Relaxed structures: Hf5Zr5Pt6

Biaxial strain was applied to Hf5Zr5Pt6 in the (001) plane. Positive strain is tensile. Indices refer to the conventional cell of the ordered crystal (Amm2). On the hexagonal axes of the simpler crystal in which Zr and Hf aren't told apart, (001) is of the type {11-20}. The atoms and the rest of the lattice relaxed, so that the only stress is the imposed one.

Hf5Zr5Pt6 (Amm2), relaxed in PBEsol (VASP):
{"group": "Amm2", "cell": {"a": 5.297, "b": 14.15, "c": 8.127}, "sites": [["Hf", "2b", 0.5, 0, 0.7581], ["Hf", "4d", 0, 0.1217, 0.8774], ["Hf", "4e", 0.5, 0.1224, 0.1215], ["Pt", "2a", 0, 0, 0.6093], ["Pt", "2b", 0.5, 0, 0.3942], ["Pt", "4d", 0, 0.1979, 0.1958], ["Pt", "4e", 0.5, 0.196, 0.8047], ["Zr", "2a", 0, 0, 0.2417], ["Zr", "8f", 0.2502, 0.1665, 0.4995]]}

Hf5Zr5Pt6 (Amm2), +0.5% biaxial strain in the (001) plane, relaxed in r2SCAN (VASP):
{"group": "Amm2", "cell": {"a": 5.361, "b": 14.317, "c": 8.162}, "sites": [["Hf", "2b", 0.5, 0, 0.7574], ["Hf", "4d", 0, 0.1218, 0.8771], ["Hf", "4e", 0.5, 0.1225, 0.1216], ["Pt", "2a", 0, 0, 0.61], ["Pt", "2b", 0.5, 0, 0.3935], ["Pt", "4d", 0, 0.1968, 0.1949], ["Pt", "4e", 0.5, 0.1953, 0.8056], ["Zr", "2a", 0, 0, 0.2418], ["Zr", "8f", 0.2502, 0.1667, 0.4998]]}

Hf5Zr5Pt6 (Amm2), +0.5% biaxial strain in the (001) plane, relaxed in PBEsol (VASP):
{"group": "Amm2", "cell": {"a": 5.323, "b": 14.221, "c": 8.084}, "sites": [["Hf", "2b", 0.5, 0, 0.7577], ["Hf", "4d", 0, 0.1216, 0.8773], ["Hf", "4e", 0.5, 0.1222, 0.1215], ["Pt", "2a", 0, 0, 0.6085], ["Pt", "2b", 0.5, 0, 0.395], ["Pt", "4d", 0, 0.1977, 0.1949], ["Pt", "4e", 0.5, 0.1957, 0.8056], ["Zr", "2a", 0, 0, 0.2421], ["Zr", "8f", 0.2502, 0.1667, 0.4995]]}

Hf5Zr5Pt6 (Amm2), +1% biaxial strain in the (001) plane, relaxed in r2SCAN (VASP):
{"group": "Amm2", "cell": {"a": 5.387, "b": 14.388, "c": 8.125}, "sites": [["Hf", "2b", 0.5, 0, 0.757], ["Hf", "4d", 0, 0.1217, 0.877], ["Hf", "4e", 0.5, 0.1224, 0.1216], ["Pt", "2a", 0, 0, 0.6095], ["Pt", "2b", 0.5, 0, 0.3941], ["Pt", "4d", 0, 0.1966, 0.1944], ["Pt", "4e", 0.5, 0.1951, 0.8061], ["Zr", "2a", 0, 0, 0.2422], ["Zr", "8f", 0.2502, 0.1669, 0.4998]]}

Hf5Zr5Pt6 (Amm2), +1% biaxial strain in the (001) plane, relaxed in PBEsol (VASP):
{"group": "Amm2", "cell": {"a": 5.35, "b": 14.292, "c": 8.043}, "sites": [["Hf", "2b", 0.5, 0, 0.7574], ["Hf", "4d", 0, 0.1215, 0.8772], ["Hf", "4e", 0.5, 0.1221, 0.1216], ["Pt", "2a", 0, 0, 0.6079], ["Pt", "2b", 0.5, 0, 0.3958], ["Pt", "4d", 0, 0.1974, 0.1941], ["Pt", "4e", 0.5, 0.1955, 0.8064], ["Zr", "2a", 0, 0, 0.2423], ["Zr", "8f", 0.2502, 0.1668, 0.4995]]}

Hf5Zr5Pt6 (Amm2), +1.5% biaxial strain in the (001) plane, relaxed in r2SCAN (VASP):
{"group": "Amm2", "cell": {"a": 5.414, "b": 14.46, "c": 8.088}, "sites": [["Hf", "2b", 0.5, 0, 0.7565], ["Hf", "4d", 0, 0.1215, 0.877], ["Hf", "4e", 0.5, 0.1222, 0.1217], ["Pt", "2a", 0, 0, 0.6091], ["Pt", "2b", 0.5, 0, 0.3946], ["Pt", "4d", 0, 0.1964, 0.1938], ["Pt", "4e", 0.5, 0.1949, 0.8067], ["Zr", "2a", 0, 0, 0.2425], ["Zr", "8f", 0.2502, 0.1671, 0.4997]]}

Hf5Zr5Pt6 (Amm2), +1.5% biaxial strain in the (001) plane, relaxed in PBEsol (VASP):
{"group": "Amm2", "cell": {"a": 5.376, "b": 14.362, "c": 8.003}, "sites": [["Hf", "2b", 0.5, 0, 0.7573], ["Hf", "4d", 0, 0.1214, 0.8772], ["Hf", "4e", 0.5, 0.122, 0.1217], ["Pt", "2a", 0, 0, 0.6075], ["Pt", "2b", 0.5, 0, 0.3962], ["Pt", "4d", 0, 0.1972, 0.1934], ["Pt", "4e", 0.5, 0.1953, 0.8071], ["Zr", "2a", 0, 0, 0.2422], ["Zr", "8f", 0.2502, 0.1669, 0.4995]]}

Hf5Zr5Pt6 (Amm2), +1.5% biaxial strain in the (001) plane, other dimensions held, relaxed in r2SCAN (VASP):
{"group": "Amm2", "cell": {"a": 5.414, "b": 14.46, "c": 8.2}, "sites": [["Hf", "2b", 0.5, 0, 0.756], ["Hf", "4d", 0, 0.1221, 0.8766], ["Hf", "4e", 0.5, 0.1229, 0.1218], ["Pt", "2a", 0, 0, 0.6104], ["Pt", "2b", 0.5, 0, 0.3934], ["Pt", "4d", 0, 0.1965, 0.1944], ["Pt", "4e", 0.5, 0.1949, 0.8062], ["Zr", "2a", 0, 0, 0.2429], ["Zr", "8f", 0.2502, 0.1668, 0.4998]]}

Hf5Zr5Pt6 (Amm2), +1.5% biaxial strain in the (001) plane, other dimensions held, relaxed in PBEsol (VASP):
{"group": "Amm2", "cell": {"a": 5.376, "b": 14.362, "c": 8.127}, "sites": [["Hf", "2b", 0.5, 0, 0.7563], ["Hf", "4d", 0, 0.122, 0.8768], ["Hf", "4e", 0.5, 0.1227, 0.1218], ["Pt", "2a", 0, 0, 0.609], ["Pt", "2b", 0.5, 0, 0.3951], ["Pt", "4d", 0, 0.1974, 0.1944], ["Pt", "4e", 0.5, 0.1954, 0.8063], ["Zr", "2a", 0, 0, 0.2432], ["Zr", "8f", 0.2502, 0.1668, 0.4995]]}
